Relaxed structures: HfTiSe4

One point defect at a time was put into HfTiSe4: Ti vacancy; Hf vacancy; Hf interstitial. The perfect cell has 24 atoms. Its lattice was held, and the atoms relaxed.

A neutral Ti vacancy in HfTiSe4 (P-3m1), 24-atom cell, relaxed in PBE+D3(BJ) (VASP):
{"group": "P-3m1", "cell": {"a": 7.215, "c": 11.887}, "sites": [["Hf", "1b", 0, 0, 0.5], ["Hf", "3f", 0, 0.5, 0.5], ["Se", "2d", "1/3", "2/3", 0.3612], ["Se", "2d", "1/3", "2/3", 0.8722], ["Se", "6i", 0.1667, 0.3334, 0.6375], ["Se", "6i", 0.1695, 0.3389, 0.1198], ["Ti", "3e", 0, 0.5, 0]]}

A neutral Hf vacancy in HfTiSe4 (P-3m1), 24-atom cell, relaxed in PBE+D3(BJ) (VASP):
{"group": "P-3m1", "cell": {"a": 7.215, "c": 11.887}, "sites": [["Hf", "3f", 0, 0.5, 0.5], ["Se", "2d", "1/3", "2/3", 0.3615], ["Se", "2d", "1/3", "2/3", 0.8717], ["Se", "6i", 0.1652, 0.3304, 0.6338], ["Se", "6i", 0.1667, 0.3334, 0.1261], ["Ti", "1a", 0, 0, 0], ["Ti", "3e", 0, 0.5, 0]]}

A neutral Hf interstitial in HfTiSe4 (P-3m1), 24-atom cell, relaxed in PBE+D3(BJ) (VASP):
{"group": "P3m1", "cell": {"a": 7.215, "c": 11.887}, "sites": [["Hf", "1b", "1/3", "2/3", 0.2403], ["Hf", "1b", "1/3", "2/3", 0.5064], ["Hf", "3d", 0.3413, 0.1707, 0.5103], ["Se", "1a", 0, 0, 0.1227], ["Se", "1a", 0, 0, 0.6405], ["Se", "1c", "2/3", "1/3", 0.3682], ["Se", "1c", "2/3", "1/3", 0.8739], ["Se", "3d", 0.0025, 0.5013, 0.6452], ["Se", "3d", 0.1602, 0.3204, 0.3679], ["Se", "3d", 0.1675, 0.335, 0.8657], ["Se", "3d", 0.5069, 0.0138, 0.1207], ["Ti", "1b", "1/3", "2/3", 0.9951], ["Ti", "3d", 0.3186, 0.1593, 0.9893]]}
